Relaxed structures: Cu3POSe3

In Cu3POSe3, every Cu atom was replaced by Li, Ag or Au. Each began in the structure of Cu3POSe3, and the atoms and the lattice relaxed within its symmetry.

Cu3POSe3 (Cm), relaxed in PBEsol (Quantum ESPRESSO):
{"group": "Cm", "cell": {"a": 8.112, "b": 7.389, "c": 6.275, "beta": 129.14}, "sites": [["Cu", "2a", 0.0389, 0, 0.0327], ["Cu", "4b", 0.3555, 0.2133, 0.4366], ["O", "2a", 0.4539, 0, 0.72], ["P", "2a", 0.3841, 0, 0.8996], ["Se", "2a", 0.0233, 0, 0.6523], ["Se", "4b", 0.4882, 0.2389, 0.1893]]}

Li3POSe3 (Cm), relaxed in r2SCAN (VASP):
{"group": "Cm", "cell": {"a": 8.222, "b": 8.208, "c": 6.066, "beta": 130.75}, "sites": [["Li", "2a", 0.196, 0, 0.005], ["Li", "4b", 0.0842, 0.2992, 0.5057], ["O", "2a", 0.0166, 0.5, 0.2736], ["P", "2a", 0.1019, 0.5, 0.1055], ["Se", "2a", 0.4532, 0.5, 0.3869], ["Se", "4b", 0.488, 0.2199, 0.8306]]}

Li3POSe3 (Cm), relaxed in PBEsol (Quantum ESPRESSO):
{"group": "Cm", "cell": {"a": 8.175, "b": 8.272, "c": 5.981, "beta": 131.26}, "sites": [["Li", "2a", 0.1913, 0, 0.0171], ["Li", "4b", 0.0853, 0.2986, 0.5003], ["O", "2a", 0.0126, 0.5, 0.2729], ["P", "2a", 0.0999, 0.5, 0.1029], ["Se", "2a", 0.4589, 0.5, 0.4007], ["Se", "4b", 0.4894, 0.2202, 0.8247]]}

Ag3POSe3 (Cm), relaxed in PBEsol (Quantum ESPRESSO):
{"group": "Cm", "cell": {"a": 8.861, "b": 7.811, "c": 6.716, "beta": 130.64}, "sites": [["Ag", "2a", 0.0189, 0, 0.9933], ["Ag", "4b", 0.3514, 0.2109, 0.4388], ["O", "2a", 0.4652, 0, 0.7676], ["P", "2a", 0.3898, 0, 0.9175], ["Se", "2a", 0.0531, 0, 0.6458], ["Se", "4b", 0.479, 0.2303, 0.1774]]}

Au3POSe3 (Cm), unstable to distortion according to a learned potential, relaxed in PBEsol (Quantum ESPRESSO):
{"group": "Cm", "cell": {"a": 9.361, "b": 7.638, "c": 6.717, "beta": 126.04}, "sites": [["Au", "2a", 0.0212, 0, 0.9513], ["Au", "4b", 0.4872, 0.2304, 0.6417], ["O", "2a", 0.1389, 0.5, 0.2078], ["P", "2a", 0.4432, 0, 0.0698], ["Se", "2a", 0.3403, 0, 0.3062], ["Se", "4b", 0.3066, 0.2415, 0.8125]]}
